Trigonal Cs2Ni2Ge2O7 from first principles

The starting structure is that of K2Mg2Si2O7 (P-31m), with Mg replaced by Ni, K replaced by Cs, and Si replaced by Ge.

VASP relaxed the atoms and the lattice in PBE+U, with PBE PAW potentials (O, Ni_pv, Ge_d, Cs_sv), a 520 eV cutoff, Gaussian smearing of 0.05 eV, U = 6.2 eV on Ni d and 5×5×2 k-points along the computed cell's own vectors. r2SCAN was run once at that geometry, with no U, from the same starting spins. The spins are collinear and spin–orbit coupling is left out, so no moment has an orbital part. An atom's moment is the part within a sphere round it, so the atoms' moments needn't add up to the cell's. In a test, such moments on V to Ni lay typically 0.2 to 0.4 μB from measured ordered moments. In a test, a search of spin orders like the one below ended with antiparallel spins for three in four known antiferromagnets, and with parallel ones for seven in eight ferromagnets.

Computing times, on virtual CPUs of a shared server
Method | k-points | Work | Runs | Total CPU time
PBE+U (VASP) | 5×5×2 | 1 cell of 26 atoms, relaxed | 7 | 3.1 h
r2SCAN (VASP) | 5×5×2 | 1 cell of 26 atoms, fixed geometry | 1 | 70 min
A total includes any relaxation, mostly from another method's geometry, and further runs for band edges, spin states, other properties or references, whose cells and meshes can differ.

The PBE+U formation energy is against the pure elements, each relaxed by the same method but with no U on Ni. It includes the fitted corrections of Wang et al. (2021) that the Materials Project uses: −0.687 eV for each O and −2.541 eV for each Ni. In a test on known compounds, such values lay typically 0.05 eV per atom from measured enthalpies, and over 0.18 in one case of ten. It doesn't show whether the crystal is stable against other compounds.

The crystal is trigonal (P-31m). Its 26-atom cell in fractional coordinates:
a, b, c = 5.452, 5.452, 13.998 Å; α, β, γ = 90°, 90°, 120°
O 0 0 0.25
O 0.6801 0 0.0825
O 0.3199 0.3199 0.0825
O 0 0.6801 0.0825
O 0.3199 0 0.4175
O 0.6801 0.6801 0.4175
O 0 0.3199 0.4175
O 0 0 0.75
O 0.6801 0 0.5825
O 0.3199 0.3199 0.5825
O 0 0.6801 0.5825
O 0.3199 0 0.9175
O 0.6801 0.6801 0.9175
O 0 0.3199 0.9175
Ni 0.6667 0.3333 0
Ni 0.3333 0.6667 0
Ni 0.6667 0.3333 0.5
Ni 0.3333 0.6667 0.5
Ge 0 0 0.3875
Ge 0 0 0.1125
Ge 0 0 0.8875
Ge 0 0 0.6125
Cs 0.3333 0.6667 0.25
Cs 0.6667 0.3333 0.25
Cs 0.3333 0.6667 0.75
Cs 0.6667 0.3333 0.75

Spin moments in μB, in the same order of atoms:
PBE+U: 0.00 0.00 0.00 0.00 0.00 0.00 0.00 0.00 0.00 0.00 0.00 0.00 0.00 0.00 1.81 −1.81 −1.81 1.81 0.00 0.00 0.00 0.00 0.00 0.00 0.00 0.00
r2SCAN: 0.00 0.00 0.00 0.00 0.00 0.00 0.00 0.00 0.00 0.00 0.00 0.00 0.00 0.00 1.70 −1.70 −1.70 1.70 0.00 0.00 0.00 0.00 0.00 0.00 0.00 0.00

Property | Method and value
Net spin moment of the 26-atom cell | PBE+U gives 0.00 μB, r2SCAN gives 0.00 μB
Formation energy | PBE+U gives −1.682 eV/atom
Volume | PBE+U gives 13.86 Å³ per atom

In PBE+U the state given has antiparallel spins that cancel, and a gap at the computed k-points. Its spins started with sizes of 3 μB on Ni. The cell was doubled to hold this order. The crystal was first relaxed from a start with parallel spins, and two other patterns of signs were then tried at that geometry. The lower lay 3 meV per atom of Ni below the first state, so it was relaxed in its turn and is the one given. The first had parallel spins, with a net moment of 8.00 μB for this cell. So small a difference leaves the true order open. The relaxation kept the symmetry of the atoms and their starting spins. Any distortions of under 0.02 Å were then averaged out.